Relaxed structures: BaFe2PAs

Films of BaFe2PAs with (100) faces were cut to different thicknesses. Each has the bulk's composition, and bare surfaces. The in-plane lattice was held at the bulk's, and all atoms relaxed.

BaFe2PAs (I4mm), relaxed in PBEsol (Quantum ESPRESSO):
{"group": "I4mm", "cell": {"a": 3.832, "c": 12.313}, "sites": [["As", "2a", 0, 0, 0.347], ["Ba", "2a", 0, 0, 0.0043], ["Fe", "4b", 0, 0.5, 0.244], ["P", "2a", 0, 0, 0.6608]]}

The (100) surface of BaFe2PAs (I4mm), 5.8 Å film, relaxed in PBEsol (Quantum ESPRESSO) (doubtful):
15
Lattice="12.3112 0 0 0 3.8321 0 0 0 16.8393" pbc="T T F"
Ba 6.26 1.916 6.269
As 10.134 1.916 6.422
Fe 8.969 0 6.636
P 2.237 1.916 6.556
Fe 3.086 0 6.789
As 4.666 0 8.42
P 7.885 0 8.42
Ba 12.303 0 8.42
Fe 3.33 1.916 8.42
Fe 8.934 1.916 8.42
Fe 3.086 0 10.05
Fe 8.969 0 10.204
P 2.237 1.916 10.283
As 10.134 1.916 10.417
Ba 6.26 1.916 10.571

The (100) surface of BaFe2PAs (I4mm), 7.7 Å film, relaxed in PBEsol (Quantum ESPRESSO) (doubtful):
20
Lattice="12.3112 0 0 0 3.8321 0 0 0 18.759" pbc="T T F"
P 2.537 1.916 6.438
As 9.871 1.916 6.364
Ba 6.19 1.916 6.461
Fe 3.398 0 6.762
Fe 8.777 0 6.824
Ba 0.066 0 7.75
Fe 3.217 1.916 8.488
Fe 8.935 1.916 8.532
As 4.531 0 8.743
P 7.879 0 8.729
P 1.724 1.916 10.03
As 10.687 1.916 10.017
Fe 2.78 0 10.227
Fe 9.372 0 10.271
Ba 6.221 1.916 11.009
Fe 2.621 1.916 11.935
Fe 9.553 1.916 11.997
Ba 0.034 0 12.298
P 8.692 0 12.321
As 3.715 0 12.395
